Magnetic moments of Cd2FeAsO6 (Cmc21)

The starting structure is that of Cd2BiVO6 (Cmc21), with V replaced by Fe, and Bi replaced by As.

Method
VASP relaxed the atoms and the lattice in PBE+U, with PBE PAW potentials (O, Fe_pv, As, Cd), a 520 eV cutoff, Gaussian smearing of 0.05 eV, U = 5.3 eV on Fe d and 3×3×4 k-points along the computed cell's own vectors. r2SCAN was run once at that geometry, with no U, from the same starting spins. The spins are collinear and spin–orbit coupling is left out, so no moment has an orbital part. An atom's moment is the part within a sphere round it, so the atoms' moments needn't add up to the cell's. In a test, such moments on V to Ni lay typically 0.2 to 0.4 μB from measured ordered moments. In a test, a search of spin orders like the one below ended with antiparallel spins for three in four known antiferromagnets, and with parallel ones for seven in eight ferromagnets.

Computing times, on virtual CPUs of a shared server
Method | k-points | Work | Runs | Total CPU time
PBE+U (VASP) | 3×3×4 | 1 cell of 20 atoms, relaxed | 6 | 47 min
r2SCAN (VASP) | 3×3×4 | 1 cell of 20 atoms, fixed geometry | 1 | 34 min
A total includes any relaxation, mostly from another method's geometry, and further runs for band edges, spin states, other properties or references, whose cells and meshes can differ.

A machine-learned potential finds that the relaxed structure, once disturbed, distorts and gains about 12 meV per atom or more. The atoms moved far, or the cell changed much in shape, as it relaxed. So its bonds may not be those of the starting structure. The PBE+U formation energy is against the pure elements, each relaxed by the same method but with no U on Fe. It includes the fitted corrections of Wang et al. (2021) that the Materials Project uses: −0.687 eV for each O and −2.256 eV for each Fe. In a test on known compounds, such values lay typically 0.05 eV per atom from measured enthalpies, and over 0.18 in one case of ten. It doesn't show whether the crystal is stable against other compounds.

Results
Property | Method and value
Net spin moment of the 20-atom cell | PBE+U gives 0.00 μB, r2SCAN gives 0.00 μB
Formation energy | PBE+U gives −1.495 eV/atom
Volume | PBE+U gives 13.93 Å³ per atom

In PBE+U the state given has antiparallel spins that cancel, and a gap at the computed k-points. Its spins started with sizes of 5 μB on Fe. The crystal was first relaxed from a start with parallel spins, and one other pattern of signs was then tried at that geometry. That lay 69 meV per atom of Fe below the first state, so it was relaxed in its turn and is the one given. The first had parallel spins, with a net moment of 10.00 μB for this cell. An order that wasn't tried may lie lower. The relaxation kept the symmetry of the atoms and their starting spins. Any distortions of under 0.02 Å were then averaged out.

Structure
The crystal is orthorhombic (Cmc21). Its 20-atom cell in JSON:
{"lattice_angstrom": [[4.7509, -5.5739, 0.0], [4.7509, 5.5739, 0.0], [0.0, 0.0, 5.2622]], "species": ["O", "O", "O", "O", "O", "O", "O", "O", "O", "O", "O", "O", "Fe", "Fe", "As", "As", "Cd", "Cd", "Cd", "Cd"], "fractional": [[0.3486, 0.9799, 0.4756], [0.6514, 0.0201, 0.9756], [0.9799, 0.3486, 0.9756], [0.0201, 0.6514, 0.4756], [0.3663, 0.3799, 0.2754], [0.6337, 0.6201, 0.7754], [0.3799, 0.3663, 0.7754], [0.6201, 0.6337, 0.2754], [0.2996, 0.7004, 0.0025], [0.7004, 0.2996, 0.5025], [0.9438, 0.0562, 0.5234], [0.0562, 0.9438, 0.0234], [0.1066, 0.8934, 0.3789], [0.8934, 0.1066, 0.8789], [0.4503, 0.5497, 0.0202], [0.5497, 0.4503, 0.5202], [0.3606, 0.0234, 0.8915], [0.6394, 0.9766, 0.3915], [0.0234, 0.3606, 0.3915], [0.9766, 0.6394, 0.8915]]}

Spin moments in μB, in the same order of atoms:
PBE+U: 0.14 −0.14 −0.14 0.14 0.00 0.00 0.00 0.00 0.00 0.00 0.00 0.00 4.19 −4.19 0.00 0.00 −0.01 0.01 0.01 −0.01
r2SCAN: 0.19 −0.19 −0.19 0.19 0.00 0.00 0.00 0.00 0.00 0.00 0.00 0.00 3.96 −3.96 0.00 0.00 −0.01 0.01 0.01 −0.01